Relaxed structures: Cu5CoPd3Pt

In Cu5CoPd3Pt, every Cu atom was replaced by Al, Ni or Mo. Each began in the structure of Cu5CoPd3Pt, and the atoms and the lattice relaxed within its symmetry.

Cu5CoPd3Pt (Pmm2), spin-polarized, relaxed in r2SCAN:
{"group": "Pmm2", "cell": {"a": 2.742, "b": 3.463, "c": 13.668}, "sites": [["Co", "1d", 0.5, 0.5, 0.5002], ["Cu", "1a", 0, 0, 0.2047], ["Cu", "1a", 0, 0, 0.4091], ["Cu", "1a", 0, 0, 0.5917], ["Cu", "1a", 0, 0, 0.7949], ["Cu", "1a", 0, 0, 0.9998], ["Pd", "1d", 0.5, 0.5, 0.3087], ["Pd", "1d", 0.5, 0.5, 0.6919], ["Pd", "1d", 0.5, 0.5, 0.8969], ["Pt", "1d", 0.5, 0.5, 0.1023]]}

Cu5CoPd3Pt (Pmm2), spin-polarized, relaxed in HSE06:
{"group": "Pmm2", "cell": {"a": 2.789, "b": 3.473, "c": 13.773}, "sites": [["Co", "1d", 0.5, 0.5, 0.5], ["Cu", "1a", 0, 0, 0.0002], ["Cu", "1a", 0, 0, 0.2029], ["Cu", "1a", 0, 0, 0.4058], ["Cu", "1a", 0, 0, 0.5945], ["Cu", "1a", 0, 0, 0.7966], ["Pd", "1d", 0.5, 0.5, 0.307], ["Pd", "1d", 0.5, 0.5, 0.6931], ["Pd", "1d", 0.5, 0.5, 0.8979], ["Pt", "1d", 0.5, 0.5, 0.1018]]}

Al5CoPd3Pt (started in Pmm2), spin-polarized, relaxed in PBEsol:
{"group": "P4mm", "cell": {"a": 2.954, "c": 15.579}, "sites": [["Al", "1a", 0, 0, 0.207], ["Al", "1a", 0, 0, 0.4134], ["Al", "1a", 0, 0, 0.5874], ["Al", "1a", 0, 0, 0.7933], ["Al", "1a", 0, 0, 0.9989], ["Co", "1b", 0.5, 0.5, 0.5006], ["Pd", "1b", 0.5, 0.5, 0.3103], ["Pd", "1b", 0.5, 0.5, 0.6904], ["Pd", "1b", 0.5, 0.5, 0.8963], ["Pt", "1b", 0.5, 0.5, 0.1024]]}

Ni5CoPd3Pt (Pmm2), spin-polarized, relaxed in PBEsol:
{"group": "Pmm2", "cell": {"a": 2.629, "b": 3.527, "c": 13.224}, "sites": [["Co", "1d", 0.5, 0.5, 0.5002], ["Ni", "1a", 0, 0, 0.0006], ["Ni", "1a", 0, 0, 0.2042], ["Ni", "1a", 0, 0, 0.4111], ["Ni", "1a", 0, 0, 0.5898], ["Ni", "1a", 0, 0, 0.7945], ["Pd", "1d", 0.5, 0.5, 0.3084], ["Pd", "1d", 0.5, 0.5, 0.6923], ["Pd", "1d", 0.5, 0.5, 0.8965], ["Pt", "1d", 0.5, 0.5, 0.1025]]}

Mo5CoPd3Pt (Pmm2), spin-polarized, relaxed in PBEsol:
{"group": "Pmm2", "cell": {"a": 2.677, "b": 4.011, "c": 13.35}, "sites": [["Co", "1d", 0.5, 0.5, 0.5], ["Mo", "1a", 0, 0, 0.2031], ["Mo", "1a", 0, 0, 0.4068], ["Mo", "1a", 0, 0, 0.5937], ["Mo", "1a", 0, 0, 0.7974], ["Mo", "1a", 0, 0, 0.9991], ["Pd", "1d", 0.5, 0.5, 0.3059], ["Pd", "1d", 0.5, 0.5, 0.6948], ["Pd", "1d", 0.5, 0.5, 0.8975], ["Pt", "1d", 0.5, 0.5, 0.1019]]}

Mo5CoPd3Pt (Pmm2), spin-polarized, relaxed in HSE06:
{"group": "Pmm2", "cell": {"a": 2.688, "b": 4.058, "c": 13.374}, "sites": [["Co", "1d", 0.5, 0.5, 0.4999], ["Mo", "1a", 0, 0, 0.2029], ["Mo", "1a", 0, 0, 0.407], ["Mo", "1a", 0, 0, 0.5931], ["Mo", "1a", 0, 0, 0.7975], ["Mo", "1a", 0, 0, 0.9991], ["Pd", "1d", 0.5, 0.5, 0.3022], ["Pd", "1d", 0.5, 0.5, 0.6986], ["Pd", "1d", 0.5, 0.5, 0.8994], ["Pt", "1d", 0.5, 0.5, 0.1004]]}

Mo5CoPd3Pt (Pmm2), held on the lattice of Cu5CoPd3Pt, spin-polarized, relaxed in r2SCAN:
{"group": "Pmm2", "cell": {"a": 2.742, "b": 3.463, "c": 13.668}, "sites": [["Co", "1d", 0.5, 0.5, 0.5005], ["Mo", "1a", 0, 0, 0.2049], ["Mo", "1a", 0, 0, 0.4108], ["Mo", "1a", 0, 0, 0.59], ["Mo", "1a", 0, 0, 0.7965], ["Mo", "1a", 0, 0, 0.9978], ["Pd", "1d", 0.5, 0.5, 0.3072], ["Pd", "1d", 0.5, 0.5, 0.6941], ["Pd", "1d", 0.5, 0.5, 0.8959], ["Pt", "1d", 0.5, 0.5, 0.1024]]}

Mo5CoPd3Pt (Pmm2), held on the lattice of Cu5CoPd3Pt, spin-polarized, relaxed in PBEsol:
{"group": "Pmm2", "cell": {"a": 2.715, "b": 3.443, "c": 13.575}, "sites": [["Co", "1d", 0.5, 0.5, 0.5006], ["Mo", "1a", 0, 0, 0.2057], ["Mo", "1a", 0, 0, 0.4106], ["Mo", "1a", 0, 0, 0.5904], ["Mo", "1a", 0, 0, 0.7958], ["Mo", "1a", 0, 0, 0.9976], ["Pd", "1d", 0.5, 0.5, 0.3084], ["Pd", "1d", 0.5, 0.5, 0.6932], ["Pd", "1d", 0.5, 0.5, 0.8958], ["Pt", "1d", 0.5, 0.5, 0.102]]}

Mo5CoPd3Pt (Pmm2), held on the lattice of Cu5CoPd3Pt, spin-polarized, relaxed in HSE06:
{"group": "Pmm2", "cell": {"a": 2.789, "b": 3.473, "c": 13.774}, "sites": [["Co", "1d", 0.5, 0.5, 0.5003], ["Mo", "1a", 0, 0, 0.203], ["Mo", "1a", 0, 0, 0.4095], ["Mo", "1a", 0, 0, 0.5912], ["Mo", "1a", 0, 0, 0.798], ["Mo", "1a", 0, 0, 0.9983], ["Pd", "1d", 0.5, 0.5, 0.3043], ["Pd", "1d", 0.5, 0.5, 0.6968], ["Pd", "1d", 0.5, 0.5, 0.8965], ["Pt", "1d", 0.5, 0.5, 0.1021]]}
